Relaxed structures: NiTiO3

The amount of Bi in NiTiO3 was varied, by putting it in place of one Ti atom in cells of 70, 40 and 20 atoms. In each cell the atoms and the lattice relaxed.

Bi substituting for Ti in NiTiO3 (R-3), 7.14% Bi, spin-polarized, not the ground state, relaxed in PBEsol:
{"group": "R3", "cell": {"a": 13.339, "c": 13.566}, "sites": [["Bi", "3a", 0, 0, 0.3724], ["Ni", "3a", 0, 0, 0.1525], ["Ni", "3a", 0, 0, 0.8477], ["Ni", "9b", 0.0498, 0.8129, 0.8181], ["Ni", "9b", 0.0518, 0.806, 0.5149], ["Ni", "9b", 0.1385, 0.4238, 0.1526], ["Ni", "9b", 0.144, 0.4275, 0.8488], ["O", "9b", 0.0059, 0.681, 0.9184], ["O", "9b", 0.0139, 0.3363, 0.7489], ["O", "9b", 0.0349, 0.4712, 0.9176], ["O", "9b", 0.0392, 0.1303, 0.7469], ["O", "9b", 0.0428, 0.1505, 0.0822], ["O", "9b", 0.0494, 0.4672, 0.2536], ["O", "9b", 0.056, 0.4883, 0.5864], ["O", "9b", 0.072, 0.1765, 0.4191], ["O", "9b", 0.134, 0.7489, 0.0808], ["O", "9b", 0.1368, 0.0994, 0.2477], ["O", "9b", 0.1408, 0.7627, 0.4122], ["O", "9b", 0.1447, 0.0862, 0.5809], ["O", "9b", 0.149, 0.1063, 0.9194], ["O", "9b", 0.1539, 0.7653, 0.7479], ["Ti", "3a", 0, 0, 0.6423], ["Ti", "9b", 0.0483, 0.8107, 0.0238], ["Ti", "9b", 0.0498, 0.8051, 0.308], ["Ti", "9b", 0.142, 0.4295, 0.3552], ["Ti", "9b", 0.1448, 0.4304, 0.6449]]}

Bi substituting for Ti in NiTiO3 (R-3), 12.5% Bi, spin-polarized, not the ground state, relaxed in PBEsol:
{"group": "R3", "cell": {"a": 10.14, "c": 13.582}, "sites": [["Bi", "3a", 0, 0, 0.6275], ["Ni", "3a", 0, 0, 0.1524], ["Ni", "3a", 0, 0, 0.8478], ["Ni", "9b", 0.0071, 0.5042, 0.8476], ["Ni", "9b", 0.1692, 0.8283, 0.4846], ["O", "9b", 0.0081, 0.6557, 0.7475], ["O", "9b", 0.0117, 0.1798, 0.0817], ["O", "9b", 0.0124, 0.1674, 0.7516], ["O", "9b", 0.0156, 0.3387, 0.5876], ["O", "9b", 0.0192, 0.8082, 0.58], ["O", "9b", 0.1563, 0.147, 0.2528], ["O", "9b", 0.1647, 0.6717, 0.5855], ["O", "9b", 0.1738, 0.4918, 0.0844], ["Ti", "3a", 0, 0, 0.3575], ["Ti", "9b", 0.1665, 0.8328, 0.9774], ["Ti", "9b", 0.1706, 0.3413, 0.6909]]}

Bi substituting for Ti in NiTiO3 (R-3), 25% Bi, spin-polarized, not the ground state, relaxed in PBEsol:
20
Lattice="-2.5579 4.4304 0 2.5579 4.4304 0 0 -2.9536 -9.0883" pbc="T T T"
Ti 0 0 -8.639
O 0.742 1.532 -7.877
O -1.603 3.022 -7.877
O 0.86 4.308 -7.877
Ni 0 5.907 -7
Ni 0 2.954 -6.601
O -0.972 1.414 -5.632
O 1.819 2.882 -5.632
O -0.847 4.565 -5.632
Ti 0 0 -4.861
Ti 0 5.907 -4.284
O 0.882 1.324 -3.437
O -1.852 3.005 -3.437
O 0.97 4.532 -3.437
Ni 0 2.954 -2.46
Ni 0 0 -2.139
O -0.359 1.586 -1.155
O 1.364 3.327 -1.155
O -1.005 3.948 -1.155
Bi 0 5.907 -0.6
